Relaxed structures: HfNb5C4

One point defect at a time was put into HfNb5C4: C vacancy (next to 1 Hf and 5 Nb); Hf-on-Nb antisite (site 1 of 3); Hf interstitial. The perfect cell has 30 atoms. Its lattice was held, and the atoms relaxed.

A neutral C vacancy (next to 1 Hf and 5 Nb) in HfNb5C4 (P-1), 30-atom cell, relaxed in r2SCAN:
29
Lattice="1.5695 -3.1566 -6.1396 5.3256 -1.5783 6.1394 -6.8951 -4.7349 0.0002" pbc="T T T"
Nb -0.949 -4.747 -5.197
C 1.243 -4.731 -4.535
Nb -3.511 -6.284 -4.088
Nb 0.781 -3.152 -3.083
Nb -1.784 -7.896 -2.019
Nb -1.823 -4.735 -1.98
C 0.335 -4.735 -1.594
C 0.344 -1.575 -1.59
Nb -4.368 -6.334 -1.025
Nb 2.516 -4.74 -0.925
C -2.199 -6.313 -0.539
C 4.715 -4.735 -0.532
C -2.207 -3.159 -0.531
Hf 0 -6.319 0.007
Hf 0.001 -3.148 0
Hf -0.002 -0.005 0.005
C 2.199 -6.302 0.55
C 2.2 -3.168 0.543
Nb 4.376 -3.149 0.923
Nb -2.553 -4.738 0.965
C -0.342 -7.896 1.592
C -0.388 -4.734 1.576
Nb 1.797 -4.736 2.008
Nb 1.851 -1.615 2.029
Nb -0.795 -6.318 3.071
Nb -0.777 -3.152 3.071
Nb 3.516 -3.146 4.134
C -1.216 -4.739 4.555
Nb 0.948 -4.699 5.139

A neutral C vacancy (next to 1 Hf and 5 Nb) in HfNb5C4 (P-1), 30-atom cell, relaxed in PBEsol (doubtful: it relaxed to a cell whose proportions differ from the given one's by over 8%):
29
Lattice="1.5615 -3.136 -6.1013 5.2751 -1.568 6.0951 -6.8365 -4.704 0.0061" pbc="T T T"
Nb -0.934 -4.712 -5.163
C 1.239 -4.701 -4.506
Nb -3.471 -6.25 -4.063
Nb 0.783 -6.266 -3.05
Nb 0.774 -3.133 -3.063
Nb -1.773 -7.845 -2.004
Nb -1.815 -4.703 -1.97
C 0.332 -4.704 -1.586
C 0.347 -1.565 -1.58
Nb -4.331 -6.304 -1.009
Nb 2.497 -4.708 -0.926
C -2.186 -6.27 -0.534
C 4.675 -4.704 -0.537
C -2.193 -3.139 -0.528
Hf 0 -6.277 0.005
Hf 0 -3.129 0
Hf 0.004 -0.004 0.004
C 2.183 -6.267 0.546
C 2.184 -3.139 0.542
Nb 4.341 -3.132 0.918
Nb -2.532 -4.705 0.962
C -0.334 -7.845 1.583
C -0.387 -4.702 1.567
Nb 1.783 -4.702 1.99
Nb 1.83 -1.602 2.024
Nb -0.791 -6.278 3.051
Nb 3.483 -3.128 4.105
C -1.207 -4.708 4.525
Nb 0.936 -4.659 5.102

A neutral Hf-on-Nb antisite (site 1 of 3) in HfNb5C4 (P-1), 30-atom cell, relaxed in r2SCAN:
{"group": "P-1", "cell": {"a": 7.08, "b": 8.279, "c": 8.364, "alpha": 65.02, "beta": 86.01, "gamma": 65.45}, "sites": [["C", "2i", 0.0577, 0.5317, 0.307], ["C", "2i", 0.1638, 0.593, 0.9165], ["C", "2i", 0.1652, 0.0749, 0.4155], ["C", "2i", 0.2785, 0.1335, 0.027], ["C", "2i", 0.3892, 0.1996, 0.6402], ["C", "2i", 0.4966, 0.7461, 0.7452], ["Hf", "1e", 0.5, 0.5, 0], ["Hf", "1f", 0.5, 0, 0.5], ["Hf", "2i", 0.1677, 0.3324, 0.1672], ["Nb", "2i", 0.0461, 0.7774, 0.0585], ["Nb", "2i", 0.0647, 0.2805, 0.5493], ["Nb", "2i", 0.1642, 0.8354, 0.6654], ["Nb", "2i", 0.2646, 0.3889, 0.7823], ["Nb", "2i", 0.2843, 0.8876, 0.2733], ["Nb", "2i", 0.3835, 0.4405, 0.3946], ["Nb", "2i", 0.3988, 0.9495, 0.8807]]}

A neutral Hf-on-Nb antisite (site 1 of 3) in HfNb5C4 (P-1), 30-atom cell, relaxed in PBEsol (doubtful: it relaxed to a cell whose proportions differ from the given one's by over 8%):
{"group": "P-1", "cell": {"a": 7.036, "b": 8.212, "c": 8.299, "alpha": 65.14, "beta": 86.03, "gamma": 65.42}, "sites": [["C", "2i", 0.0577, 0.5322, 0.3072], ["C", "2i", 0.1639, 0.5932, 0.9163], ["C", "2i", 0.1653, 0.0746, 0.4154], ["C", "2i", 0.2784, 0.1334, 0.0268], ["C", "2i", 0.3892, 0.1998, 0.6403], ["C", "2i", 0.4963, 0.7459, 0.7451], ["Hf", "1e", 0.5, 0.5, 0], ["Hf", "1f", 0.5, 0, 0.5], ["Hf", "2i", 0.1678, 0.3325, 0.1673], ["Nb", "2i", 0.0461, 0.778, 0.0589], ["Nb", "2i", 0.0651, 0.2804, 0.5493], ["Nb", "2i", 0.1643, 0.8352, 0.6654], ["Nb", "2i", 0.2646, 0.3885, 0.7825], ["Nb", "2i", 0.2848, 0.8874, 0.2727], ["Nb", "2i", 0.3831, 0.4416, 0.3949], ["Nb", "2i", 0.3988, 0.9493, 0.8809]]}
